Relaxed structures: Zr2SnPtS8

In a sheet of Zr2SnPtS8, every S atom was replaced by Se or Te. Each began in the structure of Zr2SnPtS8, and the atoms and the in-plane lattice relaxed within its symmetry.

A sheet of Zr2SnPtS8, relaxed in PBE (GPAW):
12
Lattice="7.2625 -0.025 0 -3.5854 6.3158 0 0 0 16.0111" pbc="T T F"
S -1.691 5.208 6.509
S 0.15 2.125 6.591
S 3.561 2.139 6.564
S 1.899 5.117 6.591
Sn 0 0 8.006
Zr 3.631 -0.012 8.006
Pt 1.839 3.145 8.006
Zr -1.793 3.158 8.006
S 1.779 1.173 9.42
S 0.116 4.152 9.447
S 3.527 4.165 9.42
S 5.368 1.082 9.502

A sheet of Zr2SnPtSe8, unstable to distortion according to a learned potential, relaxed in PBE (GPAW):
12
Lattice="7.5565 -0.0311 0 -3.735 6.569 0 0 0 16.1808" pbc="T T F"
Se 3.705 2.22 6.533
Se -1.74 5.403 6.467
Se 0.15 2.218 6.569
Se 1.963 5.318 6.569
Sn 0 0 8.09
Zr 3.778 -0.016 8.09
Zr -1.868 3.284 8.09
Pt 1.911 3.269 8.09
Se 1.859 1.219 9.612
Se 0.117 4.317 9.648
Se 3.671 4.32 9.612
Se 5.562 1.135 9.714

A sheet of Zr2SnPtTe8, unstable to distortion according to a learned potential, relaxed in PBE (GPAW):
12
Lattice="8.1043 -0.121 0 -4.0821 7.0022 0 0 0 16.4542" pbc="T T F"
Te -1.959 5.761 6.428
Te 3.902 2.335 6.535
Te 0.108 2.419 6.554
Te 1.968 5.6 6.554
Zr 4.052 -0.06 8.227
Sn 0 0 8.227
Pt 2.011 3.441 8.227
Zr -2.041 3.501 8.227
Te 2.054 1.281 9.9
Te 0.12 4.546 9.919
Te 3.914 4.462 9.9
Te 5.982 1.12 10.026

A sheet of Zr2SnPtSe8, held on the lattice of Zr2SnPtS8, relaxed in PBE (GPAW):
12
Lattice="7.2627 -0.0245 0 -3.5851 6.3163 0 0 0 16.0111" pbc="T T F"
Se -1.67 5.197 6.318
Se 0.142 2.123 6.411
Se 3.576 2.13 6.375
Se 1.897 5.126 6.411
Sn 0 0 8.006
Zr 3.631 -0.012 8.006
Pt 1.839 3.146 8.006
Zr -1.793 3.158 8.006
Se 1.781 1.166 9.6
Se 0.102 4.161 9.636
Se 3.536 4.168 9.6
Se 5.347 1.095 9.693
